Relaxed structures: ZrNbN2

A uniaxial stress strained ZrNbN2 along [100]. Positive strain is tensile. Indices refer to the conventional cell of the ordered crystal (P4/mmm). On the cubic axes of the simpler crystal in which Zr and Nb aren't told apart, [100] is of the type <110>. The atoms and the rest of the lattice relaxed, so that the only stress is the imposed one.

ZrNbN2 (P4/mmm), -1.5% uniaxial strain along [100], relaxed in PBE (VASP):
{"group": "Pmmm", "cell": {"a": 3.136, "b": 3.209, "c": 4.522}, "sites": [["N", "1a", 0, 0, 0], ["N", "1h", 0.5, 0.5, 0.5], ["Nb", "1f", 0.5, 0.5, 0], ["Zr", "1c", 0, 0, 0.5]]}

ZrNbN2 (P4/mmm), -0.75% uniaxial strain along [100], relaxed in PBE (VASP):
{"group": "Pmmm", "cell": {"a": 3.16, "b": 3.196, "c": 4.519}, "sites": [["N", "1a", 0, 0, 0], ["N", "1h", 0.5, 0.5, 0.5], ["Nb", "1f", 0.5, 0.5, 0], ["Zr", "1c", 0, 0, 0.5]]}

ZrNbN2 (P4/mmm), +0.75% uniaxial strain along [100], relaxed in PBE (VASP):
{"group": "Pmmm", "cell": {"a": 3.172, "b": 3.208, "c": 4.511}, "sites": [["N", "1a", 0, 0, 0], ["N", "1h", 0.5, 0.5, 0.5], ["Nb", "1f", 0.5, 0.5, 0], ["Zr", "1c", 0, 0, 0.5]]}

ZrNbN2 (P4/mmm), +1.5% uniaxial strain along [100], relaxed in PBE (VASP):
{"group": "Pmmm", "cell": {"a": 3.161, "b": 3.232, "c": 4.507}, "sites": [["N", "1a", 0, 0, 0], ["N", "1h", 0.5, 0.5, 0.5], ["Nb", "1f", 0.5, 0.5, 0], ["Zr", "1c", 0, 0, 0.5]]}

ZrNbN2 (P4/mmm), +1.5% uniaxial strain along [100], other dimensions held, relaxed in PBE (VASP):
{"group": "Pmmm", "cell": {"a": 3.184, "b": 3.232, "c": 4.515}, "sites": [["N", "1a", 0, 0, 0], ["N", "1h", 0.5, 0.5, 0.5], ["Nb", "1f", 0.5, 0.5, 0], ["Zr", "1c", 0, 0, 0.5]]}
